Relaxed structures: Ta2Ru5Co

One point defect at a time was put into Ta2Ru5Co: Co vacancy; Ru vacancy (next to 8 Ru and 4 Ta); Ta vacancy (next to 4 Co and 8 Ru). The perfect cell has 32 atoms. Its lattice was held, and the atoms relaxed.

A neutral Co vacancy in Ta2Ru5Co (P4/mmm), 32-atom cell, relaxed in r2SCAN:
{"group": "I4/mmm", "cell": {"a": 7.684, "c": 15.261}, "sites": [["Co", "2b", 0, 0, 0.5], ["Co", "4c", 0, 0.5, 0], ["Ru", "4d", 0, 0.5, 0.25], ["Ru", "4e", 0, 0, 0.2493], ["Ru", "16n", 0, 0.249, 0.3792], ["Ru", "16n", 0, 0.2503, 0.1227], ["Ta", "8f", 0.25, 0.25, 0.25], ["Ta", "8h", 0.2486, 0.2486, 0]]}

A neutral Co vacancy in Ta2Ru5Co (P4/mmm), 32-atom cell, relaxed in PBEsol:
{"group": "I4/mmm", "cell": {"a": 7.646, "c": 15.21}, "sites": [["Co", "2b", 0, 0, 0.5], ["Co", "4c", 0, 0.5, 0], ["Ru", "4d", 0, 0.5, 0.25], ["Ru", "4e", 0, 0, 0.2494], ["Ru", "16n", 0, 0.249, 0.3791], ["Ru", "16n", 0, 0.2503, 0.1231], ["Ta", "8f", 0.25, 0.25, 0.25], ["Ta", "8h", 0.248, 0.248, 0]]}

A neutral Ru vacancy (next to 8 Ru and 4 Ta) in Ta2Ru5Co (P4/mmm), 32-atom cell, relaxed in r2SCAN:
{"group": "I4/mmm", "cell": {"a": 7.684, "c": 15.261}, "sites": [["Co", "4d", 0, 0.5, 0.25], ["Co", "4e", 0, 0, 0.2522], ["Ru", "2b", 0, 0, 0.5], ["Ru", "4c", 0, 0.5, 0], ["Ru", "16n", 0, 0.2445, 0.1286], ["Ru", "16n", 0, 0.2506, 0.3732], ["Ta", "8f", 0.25, 0.25, 0.25], ["Ta", "8h", 0.2478, 0.2478, 0]]}

A neutral Ru vacancy (next to 8 Ru and 4 Ta) in Ta2Ru5Co (P4/mmm), 32-atom cell, relaxed in PBEsol:
{"group": "I4/mmm", "cell": {"a": 7.646, "c": 15.21}, "sites": [["Co", "4d", 0, 0.5, 0.25], ["Co", "4e", 0, 0, 0.2522], ["Ru", "2b", 0, 0, 0.5], ["Ru", "4c", 0, 0.5, 0], ["Ru", "16n", 0, 0.2451, 0.1287], ["Ru", "16n", 0, 0.2503, 0.3736], ["Ta", "8f", 0.25, 0.25, 0.25], ["Ta", "8h", 0.2465, 0.2465, 0]]}

A neutral Ta vacancy (next to 4 Co and 8 Ru) in Ta2Ru5Co (P4/mmm), 32-atom cell, spin-polarized, relaxed in r2SCAN:
{"group": "I4/mmm", "cell": {"a": 7.684, "c": 15.261}, "sites": [["Co", "8h", 0.2442, 0.2442, 0.5], ["Ru", "8f", 0.25, 0.25, 0.25], ["Ru", "16n", 0, 0.2377, 0.3814], ["Ru", "16n", 0, 0.2509, 0.1211], ["Ta", "2a", 0, 0, 0], ["Ta", "4c", 0, 0.5, 0], ["Ta", "4d", 0, 0.5, 0.25], ["Ta", "4e", 0, 0, 0.2445]]}

A neutral Ta vacancy (next to 4 Co and 8 Ru) in Ta2Ru5Co (P4/mmm), 32-atom cell, spin-polarized, relaxed in PBEsol:
{"group": "I4/mmm", "cell": {"a": 7.646, "c": 15.21}, "sites": [["Co", "8h", 0.2489, 0.2489, 0.5], ["Ru", "8f", 0.25, 0.25, 0.25], ["Ru", "16n", 0, 0.2366, 0.3841], ["Ru", "16n", 0, 0.2497, 0.1221], ["Ta", "2a", 0, 0, 0], ["Ta", "4c", 0, 0.5, 0], ["Ta", "4d", 0, 0.5, 0.25], ["Ta", "4e", 0, 0, 0.2472]]}
